Relaxed structures: GeSiCSn

The amount of Ga in GeSiCSn was varied, by putting it in place of one Si atom (site 3 of 3) in cells of 48 and 24 atoms. In each cell the atoms and the lattice relaxed.

Ga substituting for Si (site 3 of 3) in GeSiCSn (Cm), 8.33% Ga, relaxed in r2SCAN:
48
Lattice="9.6924 1.8637 -0.253 -2.3138 7.4581 6.0847 -2.3123 -7.4594 6.087" pbc="T T T"
Sn 2.099 0.006 0.444
Si 5.189 1.865 0.814
C 5.313 -1.865 2.67
C 5.456 1.859 2.737
Ge 1.869 0.021 3.031
Ge 1.893 3.726 3.042
Ge -1.094 -1.846 3.197
Ge -1.149 1.863 3.224
Ga 7.156 -1.865 3.527
Sn 4.382 -0.004 3.453
Sn 4.414 3.722 3.49
Si 7.196 1.849 3.556
Si 7.188 5.593 3.554
Si 1.041 -1.858 4.206
Si 1.009 1.871 4.21
Si 0.999 5.593 4.179
C 7.385 1.844 5.456
C 7.376 5.59 5.457
C 7.412 -1.87 5.551
Ge 4.024 -3.725 6.028
Ge 4.02 -0.006 6.024
Ge 4.017 3.738 6.05
Ge 4.011 7.447 6.036
C 1.077 -5.597 6.117
C 1.075 -1.866 6.112
C 1.066 1.863 6.113
C 1.031 5.595 6.074
Sn -0.195 -3.732 6.55
Sn 6.563 -3.718 6.481
Sn -0.202 -0.007 6.532
Sn 6.562 -0.016 6.471
Sn -0.214 3.729 6.534
Sn 6.564 3.716 6.459
Sn 6.558 7.466 6.453
Si 2.87 -1.865 6.903
Si 2.868 1.862 6.896
Si 2.806 5.594 6.874
C 3.137 -1.87 8.825
C 3.133 1.871 8.819
Ge -0.417 -0.008 9.116
Ge -0.452 3.714 9.12
Ge -3.471 -1.855 9.295
Ge -3.411 1.84 9.286
Sn 2.063 3.736 9.541
Sn 2.101 0 9.56
Si 4.872 1.883 9.639
Si -1.282 1.847 10.298
C 5.062 1.879 11.539

Ga substituting for Si (site 3 of 3) in GeSiCSn (Cm), 8.33% Ga, relaxed in PBEsol:
48
Lattice="9.6663 1.858 -0.2645 -2.3148 7.4332 6.0729 -2.3139 -7.4353 6.076" pbc="T T T"
Sn 2.093 0.006 0.428
Si 5.17 1.858 0.816
C 5.289 -1.859 2.664
C 5.435 1.853 2.728
Ge 1.841 0.021 3.012
Ge 1.872 3.712 3.024
Ge -1.087 -1.846 3.19
Ge -1.143 1.856 3.216
Sn 4.36 -0.001 3.432
Ga 7.119 -1.858 3.505
Si 7.17 1.84 3.531
Sn 4.398 3.709 3.47
Si 7.16 5.576 3.53
Si 1.044 -1.852 4.213
Si 1.007 1.866 4.216
Si 0.997 5.574 4.181
C 7.362 1.837 5.427
C 7.353 5.571 5.427
C 7.389 -1.864 5.518
Ge 4.005 -3.714 6.011
Ge 4.001 -0.006 6.004
Ge 3.999 3.725 6.033
Ge 3.993 7.422 6.018
C 1.067 -5.579 6.12
C 1.064 -1.86 6.115
C 1.055 1.857 6.115
C 1.019 5.577 6.072
Sn 6.552 -0.014 6.44
Sn 6.555 3.703 6.427
Sn 6.549 7.442 6.421
Sn -0.2 -3.72 6.524
Sn 6.554 -3.707 6.451
Sn -0.209 -0.007 6.506
Sn -0.221 3.716 6.508
Si 2.849 -1.859 6.894
Si 2.847 1.855 6.886
Si 2.785 5.575 6.862
C 3.113 -1.864 8.805
C 3.108 1.866 8.798
Ge -0.44 -0.008 9.087
Ge -0.481 3.7 9.091
Ge -3.469 -1.847 9.274
Ge -3.406 1.84 9.266
Sn 2.084 0.001 9.529
Sn 2.039 3.721 9.51
Si 4.842 1.881 9.602
Si -1.283 1.838 10.294
C 5.037 1.874 11.498

Ga substituting for Si (site 3 of 3) in GeSiCSn (Cm), 8.33% Ga, relaxed in HSE06:
48
Lattice="9.6781 1.8577 -0.2622 -2.3161 7.4327 6.0771 -2.3151 -7.4342 6.0793" pbc="T T T"
Sn 2.095 0.006 0.432
Si 5.175 1.858 0.814
C 5.29 -1.859 2.666
C 5.439 1.852 2.734
Ge 1.861 0.022 3.016
Ge 1.888 3.713 3.031
Ge -1.084 -1.84 3.186
Ge -1.145 1.854 3.217
Sn 4.37 -0.002 3.439
Ga 7.129 -1.857 3.519
Si 7.178 1.84 3.544
Sn 4.408 3.709 3.477
Si 7.171 5.575 3.541
Si 1.045 -1.851 4.207
Si 1.008 1.865 4.209
Si 0.999 5.575 4.177
C 7.374 1.836 5.443
C 7.365 5.571 5.442
C 7.4 -1.864 5.542
Ge 4.012 -3.713 6.013
Ge 4.009 -0.006 6.009
Ge 4.006 3.726 6.035
Ge 4 7.422 6.021
C 1.061 -5.578 6.114
C 1.059 -1.86 6.109
C 1.049 1.857 6.109
C 1.015 5.577 6.069
Sn 6.553 -0.015 6.45
Sn 6.557 3.703 6.433
Sn 6.55 7.442 6.427
Sn -0.201 -3.719 6.533
Sn 6.554 -3.706 6.46
Sn -0.208 -0.007 6.513
Sn -0.22 3.716 6.514
Si 2.853 -1.859 6.894
Si 2.852 1.856 6.887
Si 2.789 5.575 6.864
C 3.118 -1.864 8.814
C 3.112 1.865 8.808
Ge -0.423 -0.008 9.095
Ge -0.463 3.701 9.097
Ge -3.47 -1.845 9.279
Ge -3.402 1.834 9.266
Sn 2.093 0 9.539
Sn 2.048 3.722 9.519
Si 4.85 1.881 9.619
Si -1.281 1.84 10.291
C 5.048 1.874 11.517

Ga substituting for Si (site 3 of 3) in GeSiCSn (Cm), 16.7% Ga, relaxed in r2SCAN:
24
Lattice="2.3208 -3.7089 -6.1163 -2.3224 -3.7074 6.115 -7.4204 1.8515 -5.8668" pbc="T T T"
Ge -3.187 -1.846 -8.933
Ge -6.178 -3.689 -8.76
Ge -6.201 -0.026 -8.774
Si -4.042 -3.697 -7.74
Ge -1.046 -1.852 -5.916
C -4.008 -3.709 -5.833
Sn -5.304 -1.856 -5.419
Si -2.202 -3.709 -5.039
C -1.941 -3.709 -3.107
Ge -5.546 -1.864 -2.824
Sn -3.003 -5.571 -2.374
Sn -3.021 -1.85 -2.384
Si -0.209 -3.709 -2.272
Si -6.406 -3.721 -1.651
C 0.001 -3.708 -0.371
C -6.362 -3.71 0.243
Ge -3.373 -1.86 0.194
Sn -0.821 -5.576 0.637
Sn -0.821 -1.839 0.641
Sn -7.622 -1.855 0.709
Si -4.58 -3.711 1.039
C -4.396 -3.712 2.928
Ga -2.57 -3.707 3.811
C -2.289 -3.706 5.818

Ga substituting for Si (site 3 of 3) in GeSiCSn (Cm), 16.7% Ga, relaxed in PBEsol:
24
Lattice="2.3215 -3.6938 -6.107 -2.324 -3.6925 6.1053 -7.3931 1.8427 -5.8459" pbc="T T T"
Ge -3.187 -1.839 -8.924
Ge -6.17 -0.023 -8.751
Ge -6.143 -3.68 -8.735
Si -4.011 -3.682 -7.702
Ge -1.033 -1.847 -5.905
C -3.989 -3.695 -5.798
Sn -5.283 -1.85 -5.412
Si -2.195 -3.694 -5.013
C -1.937 -3.695 -3.093
Ge -5.545 -1.858 -2.821
Sn -3 -5.546 -2.373
Sn -3.016 -1.845 -2.38
Si -0.209 -3.694 -2.273
Si -6.382 -3.707 -1.624
C 0.004 -3.692 -0.376
Ge -3.361 -1.853 0.199
C -6.346 -3.696 0.266
Sn -0.803 -5.552 0.632
Sn -0.802 -1.831 0.635
Sn -7.601 -1.847 0.704
Si -4.573 -3.698 1.05
C -4.394 -3.698 2.932
Ga -2.579 -3.69 3.8
C -2.286 -3.691 5.796

Ga substituting for Si (site 3 of 3) in GeSiCSn (Cm), 16.7% Ga, relaxed in HSE06:
24
Lattice="2.3272 -3.6937 -6.109 -2.3288 -3.6923 6.1077 -7.4066 1.8439 -5.8468" pbc="T T T"
Ge -3.171 -1.836 -8.921
Ge -6.172 -0.031 -8.759
Ge -6.146 -3.669 -8.744
Si -4.017 -3.68 -7.713
Ge -1.037 -1.844 -5.904
C -4.006 -3.694 -5.809
Sn -5.291 -1.849 -5.411
Si -2.199 -3.693 -5.021
C -1.943 -3.694 -3.091
Ge -5.541 -1.858 -2.818
Sn -2.998 -5.546 -2.369
Sn -3.019 -1.844 -2.378
Si -0.213 -3.693 -2.267
Si -6.392 -3.707 -1.631
C 0.008 -3.693 -0.368
Ge -3.371 -1.853 0.199
C -6.368 -3.696 0.259
Sn -0.813 -5.554 0.629
Sn -0.813 -1.831 0.632
Sn -7.616 -1.847 0.71
Si -4.585 -3.697 1.049
C -4.409 -3.698 2.935
Ga -2.585 -3.691 3.809
C -2.288 -3.692 5.814
